Relaxed structures from a DFT study of interstitial Ta in AlF3 (R-3c)

They can include metastable forms and reference structures, such as a clean host or a free molecule. Learned potentials proposed many of the starting structures, and made any amorphous part.

A periodic cell (Al16F48Ta, charge +5), relaxed in r2SCAN:
65
Lattice="-4.884 -8.4593 0 -9.768 0 0 -4.884 -2.8198 -8.323" pbc="T T T"
F -8.81 -7.492 -7.529
F -16.223 -8.183 -7.393
F -6.342 -3.141 -7.352
F -11.199 -3.028 -7.388
F -14.233 -9.774 -7.327
F -6.942 -5.681 -7.319
F -13.597 -3.945 -7.33
F -8.8 -3.852 -7.263
F -9.361 -10.003 -7.223
F -11.335 -8.055 -7.125
F -13.499 -7.282 -7.024
F -11.743 -5.794 -7.048
Al -9.505 -8.555 -6.358
Al -7.299 -4.213 -6.36
Al -14.944 -8.527 -6.312
Al -12.164 -3.941 -6.312
F -10.095 -6.894 -5.52
Ta -12.098 -7.093 -5.429
F -15.134 -7.054 -5.261
F -13.125 -5.392 -5.275
F -5.831 -4.54 -5.299
F -7.655 -2.731 -5.287
F -15.67 -9.608 -5.174
F -13.219 -8.682 -5.2
F -8.26 -8.723 -5.192
F -8.227 -5.239 -5.215
F -10.773 -4.519 -5.233
F -12.715 -2.771 -5.18
F -10.902 -9.045 -5.134
Al -9.563 -5.449 -4.166
Al -5.093 -5.611 -4.14
Al -2.453 -1.407 -4.069
Al -7.304 -1.615 -4.019
F -11.264 -6.277 -3.686
F -13.496 -6.824 -3.497
F -8.809 -6.7 -3.177
F -4.432 -4.304 -3.153
F -8.814 -1.759 -3.167
F -3.955 -1.698 -3.171
F -11.867 -8.536 -3.117
F -6.866 -8.447 -3.124
F -6.406 -5.946 -3.086
F -6.288 -2.631 -3.102
F -11.26 -2.546 -3.108
F -9.323 -4.185 -3.049
Al -7.351 -7.093 -2.075
Al -9.835 -2.768 -2.061
Al -4.816 -2.824 -2.087
Al -12.23 -7.138 -2.011
F -12.557 -5.574 -1.337
F -10.716 -7.359 -1.171
F -8.307 -8.165 -1.068
F -3.372 -3.097 -1.134
F -10.263 -1.384 -1.085
F -13.271 -8.106 -1.045
F -5.892 -7.305 -1.032
F -7.86 -5.662 -1.023
F -10.682 -3.92 -1.008
F -5.818 -3.929 -1.001
F -8.321 -3.039 -1.012
F -5.332 -1.433 -1.047
Al -7.337 -4.221 -0.251
Al -9.718 -8.451 -0.069
Al -12.202 -4.192 -0.137
Al -0.062 -0.036 -0.052

A periodic cell (Al38F114Ta, charge +5), relaxed in r2SCAN:
153
Lattice="0 0 -12.4844 7.326 9.8692 4.1615 12.21 -1.4099 -4.1615" pbc="T T T"
F 12.596 -0.009 -15.596
Al 12.193 1.44 -14.597
F 11.173 0.386 -13.558
F 8.763 1.047 -13.611
F 13.626 1.147 -13.584
F 11.759 2.884 -13.611
F 6.221 0.295 -13.539
Al 9.801 -0.031 -12.476
Al 12.226 4.267 -12.534
Al 4.802 -0.049 -12.425
F 8.323 -0.338 -11.46
F 10.164 1.413 -11.47
F 8.33 3.132 -11.464
F 13.214 3.163 -11.511
F 5.904 3.806 -11.508
F 10.788 3.938 -11.502
F 15.705 3.888 -11.485
F 12.668 5.677 -11.485
F 10.793 -1.088 -11.444
F 3.396 -0.353 -11.411
F 5.299 1.376 -11.417
F 15.759 7.278 -11.426
F 18.09 8.102 -11.431
Al 4.81 2.833 -10.467
Al 14.643 2.839 -10.499
Al 9.832 2.866 -10.474
Al 12.2 7.02 -10.388
Al 17.204 6.989 -10.334
F 1.964 0.001 -9.384
F 11.805 0.017 -9.375
F 13.734 1.735 -9.396
F 3.859 1.756 -9.38
F 11.248 2.489 -9.43
F 4.483 4.246 -9.408
F 9.363 4.22 -9.377
F 14.26 4.22 -9.429
F 11.277 5.909 -9.375
F 16.17 5.929 -9.356
F 8.798 6.725 -9.4
F 13.718 6.728 -9.442
F 16.684 8.439 -9.373
F 6.884 -0.051 -9.321
F 8.824 1.765 -9.32
F 6.276 2.525 -9.301
F 6.354 5.947 -9.343
F 11.78 8.416 -9.335
Al 7.333 1.41 -8.585
Al 12.29 1.439 -8.405
Al 2.352 1.46 -8.413
Al 14.698 5.616 -8.384
Al 4.892 5.654 -8.367
Al 9.843 5.673 -8.388
Al 7.359 9.791 -8.236
F 3.363 0.354 -7.368
F 10.77 1.053 -7.389
F 8.378 5.347 -7.364
F 13.242 5.347 -7.368
F 13.175 0.327 -7.269
F 0.983 1.112 -7.308
F 2.869 2.82 -7.336
F 12.65 2.831 -7.344
F 5.96 4.497 -7.282
F 15.682 4.488 -7.35
F 10.782 4.57 -7.295
F 10.223 7.038 -7.28
F 15.122 7.006 -7.316
F 13.219 8.783 -7.272
F 5.397 6.99 -7.247
F 8.306 8.701 -7.227
F 8.225 0.407 -7.117
F 6.058 1.164 -6.988
F 7.809 2.651 -7.023
Al 10.078 -0.121 -6.35
Al 4.564 -0.087 -6.279
Al 12.287 4.287 -6.339
Al 7.38 4.528 -6.283
Al 14.669 8.379 -6.296
Al 0.024 0.02 -6.232
Al 9.759 8.421 -6.203
F 9.423 1.535 -5.469
Ta 7.453 1.352 -5.391
F 6.421 3.031 -5.254
F 11.28 3.167 -5.285
F 3.934 3.877 -5.29
F 13.679 3.916 -5.28
F 16.633 5.583 -5.253
F 6.335 -0.222 -5.17
F 4.43 1.39 -5.23
F 14.153 1.383 -5.199
F 8.777 3.937 -5.23
F 11.795 5.625 -5.211
F 8.785 7.317 -5.159
F 13.649 7.388 -5.196
F 18.54 7.389 -5.196
F 11.208 8.14 -5.17
F 16.092 8.112 -5.215
F 8.65 -0.631 -5.146
F 11.236 -0.328 -5.139
F 6.862 5.65 -5.118
F 6.405 8.143 -5.146
Al 14.621 2.814 -4.215
Al 10.001 3.056 -4.169
Al 17.095 6.944 -4.241
Al 12.21 7.039 -4.18
Al 4.642 2.834 -4.115
Al 7.366 7.093 -4.062
F 8.248 2.222 -3.674
F 6.021 1.637 -3.435
F 10.688 1.783 -3.197
F 13.14 2.507 -3.207
F 5.343 4.126 -3.174
F 15.069 4.208 -3.168
F 15.663 6.689 -3.179
F 2.855 0.006 -3.082
F 7.684 -0.039 -3.149
F 3.382 2.442 -3.057
F 10.199 4.313 -3.065
F 8.352 5.97 -3.081
F 13.217 6.036 -3.099
F 5.909 6.684 -3.101
F 10.787 6.777 -3.092
F 17.473 8.359 -3.118
F 7.822 8.474 -3.061
F 12.645 8.559 -3.098
Al 4.874 5.595 -2.105
Al 14.682 5.609 -2.146
Al 2.36 1.359 -2.004
Al 9.772 5.742 -2.001
Al 7.265 1.298 -1.944
F 6.964 2.837 -1.235
F 3.868 4.495 -1.101
F 13.67 4.627 -1.06
F 6.306 5.248 -1.073
F 16.108 5.341 -1.063
F 14.336 7.161 -1.119
F 1.407 0.265 -0.994
F 3.838 1.049 -1.007
F 8.784 4.582 -1.028
F 11.222 5.388 -1.038
F 9.29 7.101 -0.986
F 8.802 9.577 -1.02
F 11.204 8.749 -0.95
Al 7.342 4.252 -0.005
Al 9.698 8.462 0.095
Al 14.683 8.226 0.177
F 3.394 3.146 1.006
F 7.742 5.639 1.04
F 5.874 7.342 1.028
F 13.181 8.143 1.011
F 10.746 7.386 1.089
F 8.263 8.173 1.078
Al 7.312 7.041 2.091
F 6.854 8.45 3.145

A periodic cell (Al16F48Ta, charge -2, atomic moments summing to 0.7 μB), relaxed in r2SCAN:
65
Lattice="-4.884 -8.4593 0 -9.768 0 0 -4.884 -2.8198 -8.323" pbc="T T T"
Al -14.637 -2.851 -8.286
Al -14.667 -11.107 -8.166
F -13.564 -7.422 -7.4
F -9.358 -9.956 -7.196
F -16.063 -8.127 -7.216
F -9.041 -7.511 -7.213
F -11.799 -5.625 -7.174
F -13.675 -3.921 -7.222
F -6.329 -3.152 -7.237
F -11.234 -3.121 -7.217
F -11.366 -8.397 -7.056
F -6.941 -5.594 -7.136
F -8.818 -3.82 -7.144
F -14.225 -9.864 -7.031
Al -14.673 -8.314 -6.263
Al -12.228 -4.237 -6.191
Al -9.873 -8.553 -6.117
Al -7.342 -4.191 -6.133
F -14.889 -6.857 -5.338
F -13.21 -8.714 -5.153
F -13.226 -5.264 -5.182
F -12.606 -2.776 -5.223
F -10.761 -9.654 -5.058
F -8.386 -8.786 -5.131
F -10.293 -7.086 -5.108
F -8.378 -5.294 -5.123
F -10.79 -4.559 -5.131
F -5.893 -4.495 -5.111
F -7.789 -2.791 -5.119
F -15.677 -9.328 -5.017
Al -12.272 -9.806 -4.126
Al -9.827 -5.668 -4.1
Al -2.475 -1.423 -4.123
Al -4.888 -5.622 -4.014
F -6.434 -6.641 -3.498
F -4.021 -1.867 -3.262
F -11.171 -2.526 -3.165
F -11.718 -8.426 -3.103
F -13.705 -6.945 -3.07
F -8.878 -6.794 -3.085
F -9.347 -4.248 -3.088
F -8.829 -1.667 -3.134
F -11.251 -5.978 -3.041
F -13.458 -4.62 -3.002
F -6.463 -2.343 -2.987
F -7.162 -8.688 -2.852
F -5.881 -4.722 -2.709
Al -7.384 -7.095 -2.086
Al -9.723 -2.802 -2.089
Al -12.21 -7.121 -2.014
Al -5.024 -2.464 -1.903
F -7.752 -5.597 -1.228
F -8.298 -3.103 -1.076
F -5.385 -1.008 -1.056
F -13.147 -8.325 -0.997
F -5.837 -7.352 -1.04
Ta -4.632 -4.685 -0.981
F -10.78 -3.767 -1.042
F -2.725 -1.655 -0.99
F -10.11 -1.393 -1.034
F -10.759 -7.222 -0.925
F -8.357 -7.859 -0.805
F -12.777 -6.015 -0.828
Al -2.618 -3.245 -0.443
Al -7.151 -4.199 -0.065

A periodic cell (Al16F48Ta, atomic moments summing to 0.7 μB), relaxed in r2SCAN:
65
Lattice="-4.884 -8.4593 0 -9.768 0 0 -4.884 -2.8198 -8.323" pbc="T T T"
Al -12.253 -7.082 -8.318
Al -5.009 -2.906 -8.287
Al -9.745 -2.841 -8.257
F -9.329 -9.873 -7.437
F -13.765 -7.388 -7.368
F -8.841 -7.333 -7.326
F -11.859 -5.666 -7.291
F -6.953 -5.651 -7.277
F -11.272 -3.184 -7.345
F -6.45 -3.091 -7.321
F -14.267 -9.879 -7.206
F -16.256 -8.213 -7.239
F -11.269 -8.154 -7.249
F -13.767 -3.934 -7.211
F -8.82 -3.896 -7.189
Al -9.721 -8.482 -6.348
Al -14.809 -8.399 -6.307
Al -12.253 -4.252 -6.267
Al -7.348 -4.182 -6.238
F -10.608 -9.712 -5.426
F -8.313 -8.834 -5.253
F -10.137 -7.054 -5.293
F -15.286 -6.922 -5.297
F -10.755 -4.568 -5.288
F -5.869 -4.414 -5.271
F -13.456 -8.488 -5.221
F -13.252 -5.307 -5.21
F -8.265 -5.274 -5.177
F -12.639 -2.837 -5.246
F -7.651 -2.743 -5.157
F -15.674 -9.532 -5.145
Al -9.719 -5.628 -4.264
Al -5.005 -5.519 -4.238
Al -12.241 -1.472 -4.161
Al -6.773 -1.397 -4.059
F -10.301 -8.616 -3.254
F -11.142 -5.965 -3.26
F -8.753 -6.713 -3.155
F -13.87 -6.544 -3.18
F -6.434 -5.906 -3.167
Ta -13.597 -8.518 -3.129
F -6.909 -8.498 -3.123
F -9.385 -4.342 -3.082
F -4.461 -4.231 -3.121
F -11.322 -2.628 -3.093
F -9.014 -2.051 -3.11
F -3.848 -1.871 -3.12
F -6.255 -2.674 -3.013
Al -11.432 -7.503 -2.508
Al -7.356 -7.051 -2.101
Al -9.923 -3.017 -1.993
Al -4.819 -2.898 -1.99
F -13.432 -8.509 -1.062
F -5.904 -7.443 -1.119
F -8.316 -8.141 -1.004
F -10.646 -7.344 -0.969
F -12.692 -5.673 -1.04
F -7.765 -5.675 -1.029
F -5.867 -3.941 -0.956
F -8.379 -3.203 -1.045
F -3.382 -3.135 -1.025
F -10.398 -1.575 -0.968
F -5.257 -1.454 -0.978
F -10.775 -4.094 -0.949
Al -2.518 -4.338 -0.035

A periodic cell (Al16F48Ta, atomic moments summing to 0.7 μB), relaxed in r2SCAN:
65
Lattice="-4.884 -8.4593 0 -9.768 0 0 -4.884 -2.8198 -8.323" pbc="T T T"
Al -12.157 -7.042 -8.24
Al -7.318 -7.003 -8.206
Al -9.684 -2.909 -8.227
F -13.592 -3.905 -7.467
F -9.195 -9.94 -7.314
F -11.148 -8.191 -7.268
F -8.748 -7.478 -7.334
F -11.2 -3.177 -7.298
F -6.26 -3.232 -7.256
F -14.168 -9.934 -7.169
F -16.008 -8.107 -7.23
F -13.6 -7.428 -7.24
F -11.765 -5.678 -7.151
F -8.788 -4.041 -7.244
F -6.884 -5.677 -7.146
Al -9.676 -8.608 -6.283
Al -12.311 -4.162 -6.296
Al -14.597 -8.487 -6.173
Al -7.417 -4.282 -6.153
F -10.706 -9.689 -5.276
F -9.918 -7.218 -5.293
F -13.512 -5.056 -5.31
F -10.9 -4.42 -5.258
F -8.243 -8.856 -5.203
F -13.165 -8.839 -5.159
F -15.09 -7.034 -5.214
F -12.664 -2.759 -5.239
F -7.844 -2.82 -5.24
F -15.6 -9.542 -5.134
F -8.521 -5.264 -5.128
F -6.065 -4.513 -5.055
F -12.024 -6.698 -4.562
Al -10.376 -5.825 -4.391
Al -5.022 -5.605 -4.156
Al -7.244 -1.531 -4.216
Al -12.157 -1.441 -4.124
F -11.61 -8.703 -3.137
F -13.935 -6.748 -3.099
F -6.459 -5.993 -3.112
F -6.28 -2.618 -3.142
F -11.112 -2.515 -3.111
F -3.825 -1.805 -3.098
F -8.677 -1.686 -3.123
F -6.846 -8.513 -3.042
F -4.458 -4.301 -3.032
F -8.814 -6.952 -2.764
F -9.149 -4.146 -2.826
Al -12.27 -7.124 -2.732
Al -7.263 -7.125 -1.976
Al -4.849 -2.853 -2.048
Al -9.638 -2.666 -2.048
Ta -10.295 -5.713 -1.915
F -13.192 -8.056 -1.223
F -10.226 -1.309 -1.109
F -5.826 -7.277 -0.976
F -7.751 -5.631 -0.97
F -12.315 -5.514 -0.996
F -5.867 -3.89 -0.974
F -3.399 -3.132 -0.982
F -5.253 -1.439 -1.034
F -10.597 -7.467 -0.891
F -10.684 -3.776 -0.947
F -8.28 -3.035 -0.877
F -8.143 -8.217 -0.814
Al -14.581 -8.423 -0.078

A periodic cell (Al38F114Ta, charge +4, atomic moments summing to 0.9 μB), relaxed in r2SCAN:
153
Lattice="0 0 -12.4844 7.326 9.8692 4.1615 12.21 -1.4099 -4.1615" pbc="T T T"
F 12.629 -0.022 -15.589
Al 12.166 1.42 -14.612
F 13.673 1.085 -13.593
F 11.774 2.848 -13.58
F 11.252 0.333 -13.503
F 6.323 0.381 -13.477
F 8.814 1.094 -13.503
Al 12.144 4.311 -12.587
Al 4.871 -0.021 -12.491
Al 9.799 0.008 -12.46
Al 19.507 8.435 -12.464
F 3.427 -0.357 -11.464
F 10.267 1.445 -11.482
F 8.335 3.16 -11.467
F 13.087 3.194 -11.494
F 10.738 3.985 -11.529
F 12.644 5.665 -11.491
F 10.783 -1.074 -11.418
F 8.357 -0.286 -11.407
F 5.225 1.398 -11.355
F 5.918 3.945 -11.441
F 15.595 3.887 -11.434
F 15.664 7.324 -11.428
F 18.077 8.098 -11.426
F 3.441 3.199 -11.339
Al 4.946 2.886 -10.486
Al 9.832 2.865 -10.491
Al 14.379 3.035 -10.388
Al 12.215 7.059 -10.422
Al 17.085 7.064 -10.351
F 2.094 -0.064 -9.358
F 11.803 0.01 -9.361
F 8.876 1.747 -9.43
F 13.671 1.786 -9.382
F 11.257 2.518 -9.419
F 9.34 4.211 -9.403
F 11.231 5.946 -9.411
F 8.748 6.695 -9.398
F 13.649 6.746 -9.363
F 11.788 8.458 -9.375
F 6.894 0.041 -9.343
F 6.322 2.487 -9.312
F 14.179 4.306 -9.291
F 6.28 5.929 -9.318
F 16.073 5.977 -9.332
F 16.67 8.473 -9.334
F 4.474 4.173 -9.208
F 3.996 1.891 -8.982
Al 2.223 1.337 -8.42
Al 7.532 1.402 -8.433
Al 9.8 5.625 -8.408
Al 4.799 5.79 -8.375
Al 12.178 1.414 -8.315
Al 14.64 5.729 -8.258
F 2.717 2.95 -7.359
F 8.294 5.327 -7.372
F 8.333 0.361 -7.273
F 13.215 0.363 -7.279
F 10.75 1.087 -7.289
F 7.705 2.839 -7.31
F 12.641 2.83 -7.322
F 10.741 4.537 -7.32
F 15.65 4.581 -7.272
F 13.2 5.346 -7.259
F 10.2 7.002 -7.339
F 15.118 7.098 -7.258
F 8.315 8.775 -7.266
F 13.229 8.831 -7.268
F 1.006 1.068 -7.25
F 5.93 1.071 -7.246
F 5.744 4.411 -7.235
F 5.293 6.993 -7.22
F 3.562 0.654 -7.139
Ta 4.678 2.622 -6.988
Al 12.188 4.211 -6.273
Al 7.477 4.301 -6.261
Al 9.763 8.373 -6.315
Al 9.788 -0.004 -6.21
Al 19.488 8.419 -6.188
Al 14.664 8.484 -6.236
Al 4.926 -0.296 -6.143
F 6.144 3.045 -5.412
F 3.919 3.782 -5.418
F 4.511 1.455 -5.253
F 11.19 8.1 -5.26
F 6.336 -0.316 -5.171
F 11.203 -0.337 -5.178
F 9.316 1.413 -5.209
F 14.26 1.39 -5.174
F 11.18 3.133 -5.229
F 8.735 3.864 -5.183
F 13.624 3.882 -5.228
F 6.855 5.58 -5.232
F 11.719 5.602 -5.242
F 16.628 5.674 -5.173
F 8.74 7.348 -5.232
F 13.627 7.399 -5.221
F 18.51 7.363 -5.156
F 6.319 8.104 -5.201
F 16.075 8.17 -5.166
Al 12.17 6.989 -4.257
Al 14.628 2.839 -4.175
Al 7.313 7.06 -4.155
Al 9.785 2.797 -4.148
Al 17.062 7.07 -4.122
Al 4.906 2.817 -3.901
F 5.325 4.296 -3.177
F 8.3 5.958 -3.16
F 13.153 5.986 -3.155
F 10.734 6.759 -3.179
F 12.601 8.464 -3.213
F 2.843 0.009 -3.14
F 7.764 -0.027 -3.074
F 5.929 1.7 -3.121
F 10.739 1.704 -3.13
F 3.41 2.488 -3.145
F 8.317 2.47 -3.133
F 13.2 2.473 -3.148
F 10.183 4.234 -3.148
F 15.051 4.252 -3.138
F 5.878 6.729 -3.124
F 15.6 6.757 -3.126
F 7.755 8.471 -3.122
F 17.511 8.469 -3.093
Al 9.741 5.667 -2.132
Al 14.582 5.68 -2.136
Al 2.386 1.369 -2.039
Al 7.394 1.389 -2.022
Al 4.863 5.715 -2.038
F 3.876 1.069 -1.058
F 6.9 2.836 -1.056
F 8.777 4.581 -1.07
F 13.63 4.587 -1.07
F 6.309 5.31 -1.059
F 16.025 5.348 -1.076
F 11.201 5.392 -1.125
F 9.295 7.057 -1.055
F 14.185 7.088 -1.061
F 1.406 0.294 -1.028
F 3.883 4.56 -1.042
F 11.144 8.747 -1.015
F 16.074 8.801 -1.024
F 8.756 9.529 -1.042
Al 7.365 4.261 -0.038
Al 9.676 8.421 0.053
Al 14.698 8.423 0.053
F 7.728 5.657 1.032
F 10.746 7.39 1.048
F 13.213 8.141 1.021
F 5.824 7.372 1.094
F 8.256 8.15 1.06
Al 7.289 7.045 2.09
F 6.859 8.418 3.166

A periodic cell (Al38F114Ta, charge +4, atomic moments summing to 0.9 μB), relaxed in r2SCAN:
153
Lattice="0 0 -12.4844 7.326 9.8692 4.1615 12.21 -1.4099 -4.1615" pbc="T T T"
F 12.351 0.066 -15.729
Al 12.399 1.558 -14.477
F 11.046 0.285 -13.888
F 8.845 0.957 -13.786
F 6.37 0.336 -13.557
F 13.666 0.977 -13.526
F 11.789 2.81 -13.469
Al 4.882 0.006 -12.467
Al 9.71 -0.058 -12.399
Al 12.228 4.293 -12.432
F 10.157 1.429 -11.584
F 10.848 -1.029 -11.515
F 8.281 -0.342 -11.472
F 5.335 1.421 -11.473
F 8.337 3.167 -11.455
F 13.223 3.168 -11.454
F 5.891 3.921 -11.462
F 15.64 3.936 -11.478
F 3.435 -0.324 -11.437
F 10.792 3.905 -11.427
F 12.675 5.696 -11.429
F 15.675 7.43 -11.414
F 18.075 8.112 -11.446
Al 4.878 2.828 -10.439
Al 9.76 2.84 -10.408
Al 14.665 2.84 -10.429
Al 17.032 6.856 -10.298
Al 12.183 7.044 -10.333
F 6.915 -0.014 -9.353
F 3.895 1.737 -9.375
F 8.764 1.72 -9.382
F 13.685 1.739 -9.387
F 11.192 2.428 -9.403
F 6.309 2.511 -9.395
F 4.418 4.236 -9.418
F 9.34 4.229 -9.355
F 6.308 6.005 -9.387
F 16.684 8.417 -9.383
F 2.057 -0.02 -9.335
F 11.795 -0.013 -9.348
F 14.189 4.21 -9.349
F 16.046 5.869 -9.317
F 11.196 5.96 -9.331
F 13.648 6.71 -9.341
F 8.753 6.755 -9.349
F 11.785 8.475 -9.333
Al 7.284 1.444 -8.375
Al 12.268 1.429 -8.371
Al 4.853 5.626 -8.388
Al 7.573 9.728 -8.408
Al 2.528 1.364 -8.272
Al 9.749 5.644 -8.315
Al 14.595 5.594 -8.273
F 3.49 0.287 -7.258
F 13.24 0.36 -7.278
F 1.051 1.071 -7.275
F 5.91 1.063 -7.284
F 2.889 2.829 -7.308
F 7.749 2.831 -7.313
F 12.594 2.832 -7.297
F 15.635 4.525 -7.269
F 5.833 4.563 -7.337
F 8.277 5.342 -7.333
F 13.169 5.327 -7.256
F 15.073 7.035 -7.281
F 5.29 7.062 -7.318
F 10.188 7.056 -7.269
F 13.211 8.8 -7.272
F 8.29 0.355 -7.229
F 10.805 1.092 -7.245
F 10.726 4.567 -7.237
F 8.344 8.819 -7.199
Al 9.766 -0.028 -6.474
Al 7.255 4.279 -6.333
Al 4.921 -0.019 -6.236
Al 12.191 4.243 -6.246
Al 9.846 8.432 -6.179
Al 14.617 8.421 -6.217
F 3.909 3.93 -5.259
F 8.722 3.978 -5.292
F 6.418 -0.355 -5.185
F 4.514 1.404 -5.213
F 14.239 1.399 -5.223
F 11.146 3.133 -5.188
F 6.352 3.167 -5.249
F 13.625 3.859 -5.22
F 16.66 5.601 -5.238
F 6.882 5.663 -5.236
F 13.652 7.342 -5.181
F 8.782 7.377 -5.188
F 18.52 7.398 -5.238
F 6.321 8.123 -5.227
F 11.263 8.12 -5.172
F 16.096 8.121 -5.213
F 11.126 -0.347 -5.1
F 11.755 5.607 -5.148
F 8.941 -0.993 -4.987
F 9.398 1.315 -4.975
Al 14.716 2.822 -4.237
Al 4.902 2.86 -4.239
Al 9.706 3.153 -4.191
Al 7.351 7.037 -4.153
Al 17.095 6.981 -4.229
Al 12.228 7.032 -4.122
Ta 9.993 0.092 -3.358
F 7.913 0.035 -3.201
F 5.933 1.74 -3.187
F 3.498 2.541 -3.169
F 13.236 2.487 -3.163
F 5.373 4.224 -3.165
F 15.108 4.199 -3.167
F 5.89 6.721 -3.157
F 2.923 0.043 -3.132
F 8.367 2.519 -3.143
F 10.243 4.342 -3.09
F 13.221 5.929 -3.116
F 8.353 5.975 -3.109
F 15.674 6.697 -3.145
F 10.791 6.772 -3.067
F 12.707 8.434 -3.078
F 17.534 8.401 -3.111
F 7.758 8.463 -3.131
F 10.747 1.93 -3.037
Al 2.534 1.471 -2.148
Al 4.91 5.621 -2.126
Al 14.665 5.579 -2.136
Al 7.382 9.862 -2.068
Al 7.222 1.524 -2.049
Al 9.773 5.736 -2.01
F 1.521 0.368 -1.072
F 3.931 1.099 -1.067
F 3.926 4.521 -1.09
F 13.641 4.547 -1.055
F 6.342 5.317 -1.063
F 16.084 5.32 -1.076
F 14.26 7.017 -1.076
F 6.927 2.854 -1.014
F 8.777 4.583 -1.042
F 11.212 5.327 -1.004
F 9.327 7.095 -0.984
F 11.27 8.791 -0.995
F 8.797 9.546 -1.025
Al 7.338 4.286 0.019
Al 14.519 8.322 0.003
Al 9.803 8.491 0.034
F 3.433 3.131 1.008
F 7.808 5.658 1.036
F 5.922 7.387 1.006
F 10.789 7.406 1.08
F 8.353 8.179 1.086
F 13.217 8.175 1.117
Al 7.346 7.032 2.047
F 6.884 8.483 3.113

A periodic cell (Al16F48Ta, charge +4, atomic moments summing to 0.9 μB), relaxed in r2SCAN:
65
Lattice="-4.884 -8.4593 0 -9.768 0 0 -4.884 -2.8198 -8.323" pbc="T T T"
Al -14.684 -11.234 -8.308
Al -12.259 -7.079 -8.31
F -14.175 -9.885 -7.263
F -9.323 -9.789 -7.256
F -16.135 -8.155 -7.26
F -13.69 -7.341 -7.266
F -8.744 -7.223 -7.293
F -11.784 -5.653 -7.309
F -6.885 -5.576 -7.301
F -8.835 -3.899 -7.279
F -11.203 -8.099 -7.243
F -11.245 -3.15 -7.236
F -13.736 -3.751 -6.918
F -6.161 -3.077 -6.863
Al -14.666 -8.479 -6.309
Al -9.705 -8.275 -6.302
Al -7.527 -4.326 -6.261
Al -12.091 -4.344 -6.231
F -15.593 -9.607 -5.208
F -10.726 -9.549 -5.195
F -13.208 -8.75 -5.227
F -8.314 -8.822 -5.201
F -15.145 -7.153 -5.175
F -5.891 -4.699 -5.186
F -10.197 -7.047 -5.141
F -13.246 -5.336 -5.14
F -8.355 -5.338 -5.139
F -10.765 -4.556 -5.136
F -12.705 -2.836 -5.073
F -7.646 -2.845 -5.099
Ta -5.004 -2.921 -4.959
Al -12.432 -9.755 -4.07
Al -16.939 -9.735 -4.12
Al -14.612 -5.942 -4.069
Al -9.787 -5.643 -4.047
F -4.467 -4.169 -3.279
F -6.246 -2.531 -3.261
F -4.059 -1.831 -3.328
F -11.746 -8.51 -3.053
F -6.879 -8.401 -3.069
F -8.764 -6.712 -3.059
F -11.249 -5.977 -3.085
F -9.371 -4.184 -3.092
F -13.627 -6.874 -3.024
F -6.266 -5.977 -3.033
F -11.274 -2.41 -3.008
F -8.867 -1.686 -3.043
Al -12.16 -7.048 -1.991
Al -7.367 -7.034 -1.995
Al -9.8 -2.826 -1.987
Al -4.889 -2.815 -1.859
F -3.385 -3.112 -1.087
F -8.341 -8.186 -1.013
F -10.745 -7.316 -0.985
F -7.805 -5.653 -0.984
F -12.694 -5.624 -1.024
F -5.89 -3.952 -1.046
F -10.748 -3.934 -0.996
F -8.299 -3.133 -1.044
F -5.382 -1.375 -1.047
F -13.133 -8.171 -0.935
F -5.94 -7.397 -0.925
F -10.171 -1.422 -0.836
Al -14.599 -8.387 -0.013
Al -12.17 -4.236 -0.003
